Relaxed structures: BeSiN2

In BeSiN2, every Be atom was replaced by Mg or Zn. Each began in the structure of BeSiN2, and the atoms and the lattice relaxed within its symmetry.

BeSiN2 (P-6m2), unstable to distortion according to a learned potential, relaxed in r2SCAN (VASP):
{"group": "P-6m2", "cell": {"a": 2.907, "c": 5.199}, "sites": [["Be", "1b", 0, 0, 0.5], ["N", "1d", "1/3", "2/3", 0.5], ["N", "1e", "2/3", "1/3", 0], ["Si", "1a", 0, 0, 0]]}

MgSiN2 (P-6m2), unstable to distortion according to a learned potential, relaxed in r2SCAN (VASP):
{"group": "P-6m2", "cell": {"a": 3.211, "c": 5.841}, "sites": [["Mg", "1b", 0, 0, 0.5], ["N", "1d", "1/3", "2/3", 0.5], ["N", "1e", "2/3", "1/3", 0], ["Si", "1a", 0, 0, 0]]}

ZnSiN2 (P-6m2), unstable to distortion according to a learned potential, relaxed in r2SCAN (VASP):
{"group": "P-6m2", "cell": {"a": 3.129, "c": 5.465}, "sites": [["N", "1d", "1/3", "2/3", 0.5], ["N", "1e", "2/3", "1/3", 0], ["Si", "1a", 0, 0, 0], ["Zn", "1b", 0, 0, 0.5]]}
